Relaxed structures: InN

Films of InN with (11-20) faces were cut to different thicknesses. Each has the bulk's composition, and bare surfaces. The in-plane lattice was held at the bulk's, and all atoms relaxed.

The (11-20) surface of InN (P63mc), 7.1 Å film, relaxed in PBE (VASP):
16
Lattice="5.7909 0 0 0 6.2054 0 0 0 18.3594" pbc="T T F"
N 3.627 1.073 6.447
N 0.732 5.132 6.447
In 5.682 0.838 6.715
In 2.787 5.368 6.715
In 2.925 2.094 8.213
In 0.03 4.111 8.213
N 0.738 2.058 8.287
N 3.633 4.147 8.287
In 0.03 1.008 10.146
N 3.633 1.044 10.072
N 0.738 5.161 10.072
In 2.925 5.197 10.146
In 2.787 2.265 11.645
In 5.682 3.94 11.645
N 0.732 2.03 11.912
N 3.627 4.176 11.912
